Relaxed structures from a DFT study of interstitial Na in HfO2 (Pca21)

They can include metastable forms and reference structures, such as a clean host or a free molecule. Learned potentials proposed many of the starting structures, and made any amorphous part.

A periodic cell (Hf32NaO64, net moment 1 μB), relaxed in HSE06:
97
Lattice="10.4923 0 0 5.2462 -10.0601 0 5.2462 0 -10.1175" pbc="T T T"
Hf 13.257 -6.231 -10.115
Hf 10.712 -3.85 -10.114
Hf 15.945 -3.741 -10.068
Hf 8.051 -1.179 -10.115
Hf 8.441 -6.214 -9.966
Na 16.296 -6.419 -9.949
O 14.524 -9.859 -8.858
O 19.755 -9.86 -8.85
O 11.999 -5.162 -8.855
O 17.375 -5.064 -8.923
O 14.699 -4.971 -8.881
O 6.653 -0.201 -8.857
O 11.892 -0.196 -8.863
O 9.366 -4.683 -8.741
O 13.889 -2.209 -8.369
O 11.219 -7.905 -8.339
O 16.407 -7.869 -8.335
O 13.818 -7.209 -8.283
O 5.983 -2.8 -8.287
O 11.253 -2.81 -8.309
O 8.584 -2.116 -8.3
O 8.591 -7.189 -8.171
Hf 12.934 -8.888 -7.587
Hf 18.167 -8.893 -7.587
Hf 10.372 -6.195 -7.599
Hf 7.751 -3.813 -7.569
Hf 12.968 -3.821 -7.571
Hf 10.32 -1.17 -7.579
Hf 5.08 -1.134 -7.572
Hf 15.543 -6.261 -7.406
O 9.066 -9.853 -6.317
O 14.335 -9.847 -6.314
O 6.46 -5.181 -6.34
O 11.724 -5.18 -6.336
O 9.095 -4.829 -6.299
O 14.322 -4.838 -6.317
O 6.458 -0.175 -6.31
O 11.714 -0.183 -6.324
O 12.397 -7.865 -5.805
O 17.596 -7.848 -5.84
O 12.412 -2.832 -5.805
O 4.53 -2.16 -5.791
O 9.779 -2.153 -5.791
O 9.803 -7.184 -5.746
O 14.999 -7.197 -5.7
O 7.159 -2.83 -5.737
Hf 8.041 -6.2 -5.103
Hf 5.423 -3.827 -5.051
Hf 10.66 -3.834 -5.077
Hf 10.672 -8.864 -5.034
Hf 15.92 -8.91 -5.037
Hf 13.237 -6.182 -5.048
Hf 13.292 -1.167 -5.038
Hf 8.035 -1.146 -5.03
O 9.291 -9.869 -3.789
O 14.538 -9.857 -3.78
O 6.649 -5.217 -3.822
O 11.869 -5.209 -3.823
O 9.256 -4.801 -3.808
O 14.5 -4.815 -3.801
O 6.674 -0.158 -3.771
O 11.92 -0.161 -3.797
O 5.978 -7.879 -3.285
O 11.213 -7.865 -3.251
O 8.55 -7.196 -3.33
O 13.798 -7.168 -3.277
O 11.223 -2.822 -3.302
O 5.952 -2.87 -3.246
O 3.333 -2.175 -3.25
O 8.579 -2.17 -3.248
Hf 5.084 -6.195 -2.588
Hf 10.27 -6.175 -2.608
Hf 7.719 -8.857 -2.519
Hf 12.964 -8.815 -2.467
Hf 7.706 -3.872 -2.535
Hf 12.919 -3.872 -2.513
Hf 5.076 -1.194 -2.542
Hf 10.324 -1.168 -2.546
O 11.548 -5.072 -1.367
O 9.079 -9.926 -1.28
O 14.318 -9.91 -1.264
O 6.45 -5.251 -1.275
O 9.016 -4.906 -1.264
O 1.218 -0.195 -1.278
O 6.469 -0.213 -1.275
O 3.89 -4.829 -1.248
O 4.546 -7.361 -0.932
O 9.666 -7.379 -0.896
O 9.793 -2.158 -0.754
O 7.15 -7.913 -0.721
O 12.423 -7.87 -0.651
O 7.188 -2.865 -0.739
O 1.938 -2.821 -0.746
O 4.573 -2.164 -0.703
Hf 10.642 -9.023 -0.044
Hf 5.434 -8.929 -0.012
Hf 8.046 -1.18 -0.009

A periodic cell (Hf32NaO64, charge -1), relaxed in HSE06:
97
Lattice="10.4923 0 0 5.2462 -10.0601 0 5.2462 0 -10.1175" pbc="T T T"
Hf 18.553 -6.223 -10.109
Hf 13.349 -1.14 -10.083
Hf 7.943 -1.247 -10.027
O 19.632 -9.688 -8.991
O 11.99 -10.005 -8.891
O 17.119 -5.202 -8.88
O 11.942 -5.138 -8.883
O 9.273 -4.822 -8.898
O 14.542 -4.791 -8.903
O 14.561 -9.871 -8.825
O 11.866 -0.251 -8.844
O 6.241 -2.594 -8.731
O 11.341 -7.629 -8.525
O 13.894 -7.162 -8.358
O 16.447 -7.871 -8.33
O 8.597 -7.185 -8.257
O 11.241 -2.863 -8.297
O 8.617 -2.186 -8.263
O 13.954 -2.169 -8.264
Hf 18.087 -8.926 -7.603
Hf 13.07 -8.826 -7.615
Hf 10.337 -6.084 -7.644
Hf 15.594 -6.115 -7.61
Hf 7.58 -3.854 -7.569
Hf 12.99 -3.851 -7.599
Hf 10.322 -1.203 -7.585
Na 10.289 -8.942 -7.449
Hf 5.211 -1.736 -7.217
O 11.715 -5.215 -6.352
O 8.989 -10.019 -6.312
O 14.323 -9.864 -6.33
O 6.584 -5.379 -6.302
O 14.286 -4.931 -6.319
O 9.102 -4.816 -6.342
O 6.424 -0.177 -6.298
O 11.647 -0.186 -6.315
O 9.838 -7.283 -5.858
O 7.099 -2.745 -5.86
O 12.397 -7.913 -5.805
O 15.03 -7.224 -5.822
O 12.418 -2.865 -5.8
O 9.781 -2.161 -5.758
O 7.187 -7.953 -5.75
O 4.494 -2.188 -5.389
Hf 15.904 -8.866 -5.052
Hf 8.097 -6.251 -5.09
Hf 13.266 -6.251 -5.062
Hf 5.431 -3.956 -5.134
Hf 10.656 -3.862 -5.087
Hf 8.041 -1.125 -5.071
Hf 13.226 -1.184 -5.003
Hf 10.673 -8.911 -4.89
O 14.52 -9.877 -3.813
O 11.873 -5.261 -3.828
O 6.687 -5.247 -3.811
O 9.278 -4.861 -3.82
O 14.511 -4.871 -3.825
O 6.668 -0.199 -3.754
O 11.874 -0.191 -3.777
O 9.273 -9.889 -3.737
O 5.953 -7.892 -3.256
O 8.632 -7.264 -3.305
O 13.831 -7.231 -3.273
O 11.191 -2.889 -3.302
O 8.564 -2.188 -3.303
O 11.23 -7.892 -3.214
O 5.942 -2.903 -3.205
O 3.268 -2.144 -3.141
Hf 12.959 -3.895 -2.578
Hf 10.315 -1.206 -2.57
Hf 7.709 -8.916 -2.524
Hf 12.969 -8.9 -2.492
Hf 5.083 -6.194 -2.548
Hf 10.304 -6.193 -2.535
Hf 7.681 -3.844 -2.536
Hf 5.043 -1.242 -2.479
O 14.35 -9.915 -1.323
O 6.449 -5.212 -1.274
O 11.717 -5.25 -1.293
O 3.837 -4.853 -1.29
O 9.07 -4.875 -1.302
O 1.189 -0.224 -1.274
O 6.458 -0.191 -1.251
O 9.039 -9.894 -1.213
O 12.425 -2.881 -0.863
O 7.163 -7.849 -0.835
O 4.514 -7.211 -0.775
O 9.753 -2.209 -0.802
O 12.417 -7.905 -0.704
O 9.78 -7.218 -0.748
O 7.175 -2.842 -0.71
O 4.527 -2.156 -0.659
Hf 5.445 -8.884 -0.082
Hf 10.698 -3.847 -0.085
Hf 10.637 -8.909 -0.013
Hf 8.021 -6.208 -0.013
Hf 5.438 -3.83 -0.011

A periodic cell (Hf32NaO64, net moment 1 μB), relaxed in HSE06:
97
Lattice="10.4923 0 0 5.2462 -10.0601 0 5.2462 0 -10.1175" pbc="T T T"
Hf 10.639 -8.835 -10.095
Hf 18.559 -6.138 -10.108
Hf 10.682 -3.825 -10.086
Hf 15.924 -3.825 -10.103
Hf 8.083 -1.263 -10.051
Hf 13.342 -1.155 -10.09
Hf 16.303 -8.856 -9.948
Na 13.668 -8.639 -9.939
O 14.72 -9.963 -8.851
O 6.814 -0.059 -8.855
O 19.865 -9.902 -8.833
O 11.911 -5.205 -8.835
O 17.143 -5.206 -8.83
O 9.287 -4.811 -8.833
O 14.525 -4.809 -8.841
O 11.971 -0.331 -8.724
O 11.216 -7.864 -8.273
O 8.614 -7.17 -8.323
O 13.798 -7.196 -8.313
O 11.213 -2.893 -8.269
O 6.026 -2.807 -8.337
O 8.615 -2.207 -8.272
O 13.882 -2.19 -8.283
O 16.48 -7.871 -8.164
Hf 18.249 -8.878 -7.58
Hf 10.329 -6.187 -7.567
Hf 15.555 -6.173 -7.568
Hf 12.954 -3.834 -7.554
Hf 5.114 -1.181 -7.555
Hf 7.715 -3.874 -7.549
Hf 10.375 -1.196 -7.539
Hf 12.95 -8.831 -7.402
O 9.117 -9.888 -6.316
O 14.343 -9.891 -6.296
O 6.457 -5.215 -6.297
O 11.726 -5.222 -6.294
O 9.095 -4.837 -6.289
O 14.349 -4.827 -6.302
O 6.473 -0.176 -6.297
O 11.731 -0.181 -6.278
O 9.791 -7.204 -5.787
O 14.995 -7.221 -5.82
O 7.173 -2.854 -5.761
O 12.419 -2.858 -5.76
O 4.559 -2.176 -5.782
O 7.196 -7.887 -5.728
O 12.399 -7.877 -5.695
O 9.795 -2.181 -5.715
Hf 15.925 -8.871 -5.077
Hf 13.301 -1.173 -5.056
Hf 10.635 -8.885 -5.033
Hf 8.063 -6.206 -5.015
Hf 13.31 -6.168 -5.021
Hf 10.671 -3.867 -5.009
Hf 5.435 -3.843 -5.018
Hf 8.059 -1.184 -5.018
O 9.265 -9.859 -3.8
O 14.537 -9.853 -3.788
O 6.684 -5.199 -3.767
O 11.933 -5.21 -3.762
O 14.558 -4.847 -3.775
O 6.646 -0.188 -3.777
O 11.897 -0.207 -3.784
O 9.311 -4.851 -3.749
O 5.945 -7.87 -3.311
O 11.193 -7.893 -3.264
O 13.864 -7.19 -3.265
O 3.368 -2.181 -3.274
O 8.606 -7.203 -3.232
O 5.97 -2.829 -3.228
O 11.215 -2.839 -3.226
O 8.591 -2.138 -3.216
Hf 7.663 -8.89 -2.588
Hf 12.967 -8.868 -2.564
Hf 5.113 -6.21 -2.497
Hf 7.709 -3.813 -2.518
Hf 12.96 -3.841 -2.526
Hf 5.067 -1.133 -2.491
Hf 10.346 -1.137 -2.507
Hf 10.355 -6.251 -2.449
O 8.954 -9.983 -1.333
O 6.465 -5.134 -1.256
O 3.852 -4.808 -1.254
O 9.103 -4.789 -1.253
O 14.332 -9.813 -1.248
O 11.707 -5.153 -1.244
O 6.527 -0.175 -1.227
O 1.169 -0.097 -1.24
O 7.044 -7.677 -0.884
O 12.412 -7.704 -0.907
O 4.53 -7.155 -0.706
O 1.933 -2.843 -0.731
O 7.204 -2.841 -0.678
O 4.577 -2.172 -0.711
O 9.826 -2.134 -0.708
O 9.802 -7.193 -0.636
Hf 8.029 -6.038 -0.022

A periodic cell (Hf32NaO64, charge +1), relaxed in DD-RSH-CAM:
97
Lattice="10.4923 0 0 5.2462 -10.0601 0 5.2462 0 -10.1175" pbc="T T T"
Hf 16.125 -8.895 -10.088
Hf 10.642 -8.848 -10.082
Hf 18.554 -6.163 -10.092
Hf 10.676 -3.821 -10.085
Hf 15.939 -3.837 -10.092
Hf 13.354 -1.187 -10.086
Hf 8.091 -1.271 -10.046
Na 13.54 -8.661 -9.853
O 14.76 -9.988 -8.882
O 19.894 -9.894 -8.815
O 11.924 -5.165 -8.83
O 17.166 -5.182 -8.827
O 9.304 -4.833 -8.831
O 14.545 -4.828 -8.84
O 12.076 -0.118 -8.834
O 6.85 -0.039 -8.833
O 6.032 -2.784 -8.352
O 16.512 -7.852 -8.313
O 11.232 -7.833 -8.292
O 8.62 -7.197 -8.324
O 13.802 -7.202 -8.313
O 11.261 -2.815 -8.322
O 8.635 -2.217 -8.298
O 13.885 -2.178 -8.291
Hf 10.334 -6.179 -7.555
Hf 15.57 -6.209 -7.583
Hf 18.259 -8.845 -7.526
Hf 7.714 -3.862 -7.548
Hf 12.97 -3.827 -7.545
Hf 5.12 -1.175 -7.536
Hf 10.378 -1.189 -7.537
Hf 12.916 -8.785 -7.331
O 9.082 -9.883 -6.284
O 14.315 -9.901 -6.301
O 6.448 -5.209 -6.302
O 11.718 -5.198 -6.295
O 9.083 -4.842 -6.293
O 14.346 -4.837 -6.299
O 11.714 -0.162 -6.31
O 6.431 -0.129 -6.273
O 14.962 -7.255 -5.851
O 7.15 -7.862 -5.772
O 9.766 -7.214 -5.796
O 7.151 -2.832 -5.789
O 12.4 -2.84 -5.779
O 4.54 -2.178 -5.784
O 9.783 -2.182 -5.753
O 12.358 -7.841 -5.655
Hf 15.907 -8.878 -5.061
Hf 10.613 -8.867 -4.977
Hf 8.048 -6.192 -5.024
Hf 13.316 -6.15 -5
Hf 10.666 -3.852 -5.011
Hf 5.43 -3.847 -5.026
Hf 8.048 -1.189 -5.01
Hf 13.292 -1.185 -5.036
O 9.265 -9.882 -3.769
O 14.542 -9.866 -3.777
O 6.688 -5.189 -3.767
O 11.924 -5.204 -3.761
O 9.304 -4.853 -3.762
O 14.565 -4.859 -3.769
O 6.663 -0.168 -3.775
O 11.904 -0.186 -3.787
O 5.965 -7.861 -3.326
O 8.621 -7.224 -3.277
O 5.99 -2.82 -3.256
O 3.366 -2.192 -3.266
O 11.205 -7.896 -3.186
O 13.864 -7.197 -3.247
O 11.229 -2.839 -3.236
O 8.614 -2.152 -3.237
Hf 7.675 -8.877 -2.569
Hf 12.988 -8.883 -2.535
Hf 5.121 -6.22 -2.476
Hf 10.332 -6.221 -2.473
Hf 12.969 -3.853 -2.51
Hf 7.711 -3.811 -2.519
Hf 5.082 -1.155 -2.503
Hf 10.361 -1.15 -2.498
O 9.054 -9.891 -1.263
O 9.101 -4.814 -1.257
O 6.515 -0.201 -1.253
O 14.349 -9.853 -1.236
O 11.709 -5.209 -1.234
O 6.462 -5.124 -1.25
O 3.847 -4.834 -1.246
O 1.215 -0.105 -1.231
O 7.044 -7.667 -0.9
O 12.466 -7.853 -0.744
O 4.528 -7.18 -0.708
O 9.758 -7.233 -0.662
O 1.937 -2.859 -0.732
O 7.199 -2.837 -0.702
O 4.556 -2.182 -0.743
O 9.833 -2.16 -0.72
Hf 8.021 -6.038 -0.011

A periodic cell (Hf32NaO64, net moment 1 μB), relaxed in DD-RSH-CAM:
97
Lattice="10.4923 0 0 5.2462 -10.0601 0 5.2462 0 -10.1175" pbc="T T T"
Hf 13.256 -6.229 -10.109
Hf 10.709 -3.846 -10.107
Hf 15.946 -3.738 -10.063
Hf 8.05 -1.18 -10.107
Na 16.304 -6.411 -9.954
Hf 8.442 -6.216 -9.962
O 14.533 -9.871 -8.854
O 12.007 -5.15 -8.852
O 17.382 -5.057 -8.932
O 14.711 -4.982 -8.887
O 6.663 -0.19 -8.854
O 11.9 -0.184 -8.859
O 19.765 -9.873 -8.847
O 9.372 -4.694 -8.736
O 13.898 -2.22 -8.377
O 11.231 -7.898 -8.345
O 16.418 -7.858 -8.345
O 13.824 -7.218 -8.293
O 5.995 -2.79 -8.299
O 11.26 -2.801 -8.32
O 8.594 -2.127 -8.31
O 8.602 -7.2 -8.179
Hf 12.936 -8.886 -7.579
Hf 18.168 -8.891 -7.578
Hf 10.373 -6.201 -7.589
Hf 7.753 -3.816 -7.569
Hf 12.965 -3.816 -7.561
Hf 10.321 -1.173 -7.57
Hf 5.083 -1.138 -7.565
Hf 15.54 -6.265 -7.406
O 9.057 -9.867 -6.314
O 14.326 -9.861 -6.31
O 6.449 -5.175 -6.341
O 11.714 -5.17 -6.332
O 14.312 -4.852 -6.319
O 9.085 -4.841 -6.296
O 6.449 -0.164 -6.307
O 11.704 -0.172 -6.32
O 12.385 -7.855 -5.813
O 17.584 -7.84 -5.848
O 9.792 -7.194 -5.754
O 7.148 -2.824 -5.751
O 12.399 -2.823 -5.812
O 4.518 -2.171 -5.802
O 9.768 -2.165 -5.801
O 14.988 -7.209 -5.714
Hf 8.036 -6.203 -5.096
Hf 10.654 -3.832 -5.069
Hf 10.67 -8.863 -5.026
Hf 15.916 -8.907 -5.028
Hf 13.235 -6.185 -5.04
Hf 5.421 -3.826 -5.046
Hf 8.031 -1.152 -5.024
Hf 13.289 -1.17 -5.03
O 9.301 -9.88 -3.785
O 14.549 -9.872 -3.778
O 6.654 -5.207 -3.82
O 11.876 -5.198 -3.821
O 9.261 -4.814 -3.806
O 14.508 -4.828 -3.8
O 6.684 -0.147 -3.768
O 11.929 -0.15 -3.794
O 5.988 -7.869 -3.293
O 11.222 -7.854 -3.26
O 8.561 -7.206 -3.336
O 13.809 -7.179 -3.287
O 5.961 -2.859 -3.258
O 11.232 -2.813 -3.311
O 3.344 -2.183 -3.258
O 8.589 -2.179 -3.259
Hf 5.087 -6.197 -2.58
Hf 10.271 -6.176 -2.601
Hf 7.723 -8.855 -2.511
Hf 12.967 -8.813 -2.459
Hf 7.706 -3.87 -2.53
Hf 12.92 -3.868 -2.507
Hf 5.079 -1.195 -2.533
Hf 10.327 -1.172 -2.536
O 11.535 -5.058 -1.369
O 9.076 -9.93 -1.274
O 14.311 -9.92 -1.26
O 6.442 -5.238 -1.273
O 9.003 -4.918 -1.268
O 1.211 -0.181 -1.275
O 6.46 -0.201 -1.27
O 3.883 -4.838 -1.248
O 4.537 -7.369 -0.937
O 9.673 -7.372 -0.889
O 1.928 -2.81 -0.756
O 9.783 -2.168 -0.761
O 7.145 -7.902 -0.73
O 12.416 -7.862 -0.662
O 7.177 -2.855 -0.749
O 4.564 -2.171 -0.713
Hf 10.641 -9.016 -0.034
Hf 5.435 -8.924 -0.004
Hf 8.044 -1.183 -0.001

A periodic cell (Hf32NaO64, charge -1), relaxed in DD-RSH-CAM:
97
Lattice="10.4923 0 0 5.2462 -10.0601 0 5.2462 0 -10.1175" pbc="T T T"
Hf 18.55 -6.226 -10.102
Hf 13.345 -1.141 -10.077
Hf 7.944 -1.25 -10.023
O 19.641 -9.698 -8.988
O 12.003 -9.997 -8.895
O 17.127 -5.192 -8.873
O 11.946 -5.137 -8.878
O 9.286 -4.839 -8.897
O 14.544 -4.81 -8.902
O 14.567 -9.882 -8.822
O 11.872 -0.239 -8.842
O 6.253 -2.587 -8.729
O 11.335 -7.637 -8.518
O 13.901 -7.175 -8.367
O 16.455 -7.865 -8.339
O 8.604 -7.193 -8.267
O 11.252 -2.856 -8.307
O 8.628 -2.195 -8.276
O 13.961 -2.183 -8.275
Hf 18.088 -8.923 -7.599
Hf 13.074 -8.828 -7.608
Hf 10.338 -6.093 -7.633
Hf 15.595 -6.119 -7.602
Hf 7.586 -3.853 -7.561
Hf 12.991 -3.854 -7.591
Hf 10.325 -1.206 -7.58
Na 10.285 -8.948 -7.448
Hf 5.212 -1.734 -7.223
O 8.983 -10.02 -6.318
O 14.315 -9.876 -6.329
O 6.579 -5.37 -6.292
O 11.705 -5.204 -6.348
O 14.28 -4.944 -6.316
O 9.097 -4.83 -6.338
O 6.416 -0.169 -6.295
O 11.639 -0.174 -6.316
O 9.828 -7.293 -5.865
O 7.088 -2.732 -5.872
O 7.177 -7.943 -5.761
O 12.391 -7.903 -5.816
O 15.02 -7.235 -5.832
O 12.409 -2.855 -5.811
O 9.772 -2.17 -5.769
O 4.486 -2.192 -5.405
Hf 8.09 -6.253 -5.082
Hf 13.265 -6.253 -5.054
Hf 5.427 -3.951 -5.127
Hf 10.654 -3.859 -5.079
Hf 8.039 -1.126 -5.064
Hf 15.903 -8.864 -5.046
Hf 13.229 -1.183 -5.003
Hf 10.676 -8.905 -4.887
O 14.531 -9.889 -3.812
O 6.694 -5.234 -3.805
O 11.884 -5.247 -3.823
O 9.289 -4.872 -3.818
O 14.518 -4.882 -3.82
O 6.678 -0.182 -3.754
O 11.886 -0.18 -3.776
O 9.283 -9.895 -3.737
O 5.964 -7.883 -3.266
O 8.643 -7.273 -3.314
O 13.842 -7.241 -3.283
O 11.201 -2.876 -3.313
O 8.575 -2.195 -3.31
O 11.242 -7.88 -3.227
O 5.953 -2.89 -3.216
O 3.279 -2.151 -3.151
Hf 12.959 -3.889 -2.568
Hf 10.319 -1.206 -2.562
Hf 7.714 -8.912 -2.518
Hf 12.972 -8.895 -2.485
Hf 5.085 -6.197 -2.54
Hf 10.306 -6.194 -2.527
Hf 7.683 -3.839 -2.53
Hf 5.045 -1.243 -2.474
O 14.34 -9.925 -1.321
O 6.44 -5.2 -1.27
O 11.704 -5.234 -1.286
O 3.826 -4.866 -1.288
O 9.06 -4.886 -1.299
O 1.18 -0.208 -1.273
O 6.447 -0.176 -1.25
O 9.033 -9.904 -1.212
O 12.411 -2.869 -0.869
O 7.151 -7.841 -0.841
O 4.504 -7.221 -0.783
O 9.769 -7.229 -0.758
O 9.746 -2.216 -0.806
O 12.408 -7.895 -0.715
O 7.165 -2.833 -0.719
O 4.519 -2.168 -0.671
Hf 5.443 -8.88 -0.075
Hf 10.693 -3.843 -0.07
Hf 10.633 -8.907 -0.006
Hf 8.018 -6.212 -0.006
Hf 5.438 -3.828 -0.002

A periodic cell (Hf32NaO64, net moment 1 μB), relaxed in DD-RSH-CAM:
97
Lattice="10.4923 0 0 5.2462 -10.0601 0 5.2462 0 -10.1175" pbc="T T T"
Hf 10.637 -8.837 -10.088
Hf 18.56 -6.143 -10.1
Hf 10.681 -3.824 -10.078
Hf 15.922 -3.822 -10.096
Hf 13.339 -1.159 -10.083
Hf 8.082 -1.267 -10.045
Hf 16.306 -8.852 -9.943
Na 13.677 -8.648 -9.943
O 14.727 -9.971 -8.861
O 6.826 -0.048 -8.86
O 19.873 -9.913 -8.83
O 11.921 -5.193 -8.831
O 17.153 -5.194 -8.828
O 9.297 -4.823 -8.83
O 14.532 -4.821 -8.838
O 11.978 -0.32 -8.719
O 11.222 -7.855 -8.284
O 8.626 -7.176 -8.329
O 13.809 -7.208 -8.324
O 11.224 -2.882 -8.278
O 6.035 -2.796 -8.346
O 8.627 -2.216 -8.284
O 13.89 -2.199 -8.294
O 16.491 -7.86 -8.17
Hf 18.252 -8.872 -7.571
Hf 10.332 -6.189 -7.559
Hf 15.557 -6.175 -7.559
Hf 7.718 -3.87 -7.542
Hf 12.956 -3.831 -7.546
Hf 5.111 -1.187 -7.544
Hf 10.378 -1.193 -7.538
Hf 12.947 -8.826 -7.401
O 9.107 -9.899 -6.312
O 14.333 -9.897 -6.298
O 6.448 -5.2 -6.295
O 11.716 -5.208 -6.29
O 9.085 -4.848 -6.286
O 14.339 -4.838 -6.298
O 6.462 -0.162 -6.298
O 11.721 -0.169 -6.276
O 9.78 -7.213 -5.795
O 14.984 -7.229 -5.829
O 7.161 -2.842 -5.772
O 12.408 -2.846 -5.771
O 4.547 -2.185 -5.788
O 7.185 -7.877 -5.736
O 12.388 -7.865 -5.708
O 9.784 -2.187 -5.728
Hf 15.92 -8.867 -5.07
Hf 10.633 -8.881 -5.026
Hf 8.061 -6.208 -5.007
Hf 13.306 -6.17 -5.012
Hf 10.668 -3.861 -5.003
Hf 5.432 -3.839 -5.01
Hf 8.056 -1.184 -5.014
Hf 13.295 -1.174 -5.048
O 9.272 -9.87 -3.797
O 14.542 -9.863 -3.787
O 6.693 -5.187 -3.763
O 11.944 -5.195 -3.76
O 14.567 -4.858 -3.772
O 6.654 -0.176 -3.776
O 11.902 -0.194 -3.782
O 9.321 -4.862 -3.747
O 5.956 -7.861 -3.316
O 11.204 -7.882 -3.274
O 13.874 -7.199 -3.273
O 3.376 -2.19 -3.283
O 8.615 -7.214 -3.241
O 5.98 -2.821 -3.236
O 11.225 -2.83 -3.236
O 8.599 -2.148 -3.229
Hf 7.664 -8.89 -2.581
Hf 12.97 -8.866 -2.557
Hf 5.116 -6.212 -2.49
Hf 7.713 -3.811 -2.509
Hf 12.963 -3.837 -2.517
Hf 5.068 -1.137 -2.485
Hf 10.346 -1.139 -2.502
Hf 10.357 -6.253 -2.441
O 8.939 -9.998 -1.335
O 3.845 -4.821 -1.251
O 14.323 -9.826 -1.246
O 6.462 -5.131 -1.25
O 11.699 -5.143 -1.241
O 9.094 -4.802 -1.248
O 6.52 -0.165 -1.225
O 1.155 -0.085 -1.245
O 7.052 -7.685 -0.877
O 12.403 -7.695 -0.914
O 4.525 -7.167 -0.715
O 1.924 -2.834 -0.739
O 7.194 -2.834 -0.688
O 4.566 -2.184 -0.721
O 9.815 -2.144 -0.718
O 9.795 -7.201 -0.646
Hf 8.028 -6.046 -0.012

A periodic cell (Hf32NaO64, net moment 1 μB), relaxed in HSE06:
97
Lattice="10.4923 0 0 5.2462 -10.0601 0 5.2462 0 -10.1175" pbc="T T T"
Hf 13.249 -6.209 -10.085
Hf 10.653 -3.813 -10.106
Hf 15.894 -3.841 -10.114
Hf 8.015 -1.136 -10.096
Hf 13.294 -1.132 -10.079
Hf 18.499 -6.25 -10.037
O 19.9 -9.983 -8.921
O 14.522 -9.813 -8.837
O 17.146 -5.153 -8.831
O 11.895 -5.134 -8.844
O 9.259 -4.789 -8.841
O 14.511 -4.808 -8.842
O 11.834 -0.174 -8.815
O 6.7 -0.097 -8.828
O 11.318 -7.677 -8.472
O 16.442 -7.704 -8.495
O 13.832 -7.156 -8.294
O 5.936 -2.843 -8.32
O 11.158 -2.841 -8.266
O 13.785 -2.171 -8.3
O 8.536 -2.134 -8.296
O 8.56 -7.193 -8.224
Hf 12.969 -8.835 -7.566
Hf 15.541 -6.138 -7.578
Hf 10.332 -6.039 -7.61
Hf 7.684 -3.825 -7.574
Hf 12.926 -3.825 -7.557
Hf 10.265 -1.155 -7.56
Hf 5.032 -1.264 -7.521
Hf 17.797 -8.856 -7.419
Na 9.94 -8.639 -7.41
O 8.888 -9.963 -6.321
O 14.235 -9.902 -6.303
O 6.464 -5.206 -6.302
O 11.696 -5.205 -6.306
O 9.083 -4.808 -6.312
O 14.321 -4.811 -6.304
O 6.301 -0.059 -6.326
O 11.636 -0.332 -6.195
O 9.81 -7.196 -5.783
O 14.994 -7.17 -5.793
O 7.09 -2.808 -5.807
O 9.726 -2.19 -5.753
O 12.392 -7.865 -5.744
O 12.395 -2.893 -5.739
O 4.501 -2.206 -5.742
O 7.128 -7.872 -5.634
Hf 15.851 -8.878 -5.051
Hf 8.052 -6.173 -5.039
Hf 13.278 -6.186 -5.038
Hf 5.401 -3.874 -5.019
Hf 10.654 -3.834 -5.024
Hf 8.002 -1.181 -5.025
Hf 13.232 -1.195 -5.01
Hf 10.658 -8.831 -4.872
O 9.265 -9.891 -3.766
O 14.492 -9.889 -3.787
O 6.658 -5.215 -3.767
O 11.881 -5.222 -3.764
O 9.259 -4.827 -3.773
O 14.513 -4.837 -3.76
O 6.642 -0.176 -3.767
O 11.876 -0.181 -3.748
O 8.613 -7.22 -3.292
O 13.817 -7.203 -3.258
O 8.557 -2.176 -3.253
O 5.92 -7.887 -3.199
O 11.209 -7.877 -3.165
O 5.943 -2.853 -3.232
O 11.189 -2.858 -3.231
O 3.321 -2.182 -3.186
Hf 7.683 -8.871 -2.548
Hf 12.973 -8.885 -2.504
Hf 5.052 -6.207 -2.486
Hf 10.297 -6.168 -2.491
Hf 12.937 -3.868 -2.48
Hf 7.681 -3.843 -2.489
Hf 5.056 -1.184 -2.489
Hf 10.306 -1.173 -2.526
O 9.071 -9.853 -1.259
O 14.343 -9.859 -1.27
O 1.218 -0.206 -1.255
O 6.431 -5.199 -1.238
O 11.674 -5.211 -1.233
O 3.805 -4.851 -1.22
O 9.05 -4.847 -1.245
O 6.468 -0.188 -1.248
O 7.171 -7.871 -0.781
O 12.415 -7.894 -0.735
O 4.51 -7.202 -0.703
O 9.744 -7.189 -0.735
O 1.901 -2.839 -0.697
O 7.146 -2.83 -0.699
O 9.748 -2.181 -0.744
O 4.525 -2.138 -0.686
Hf 5.452 -8.89 -0.058
Hf 10.641 -8.868 -0.034
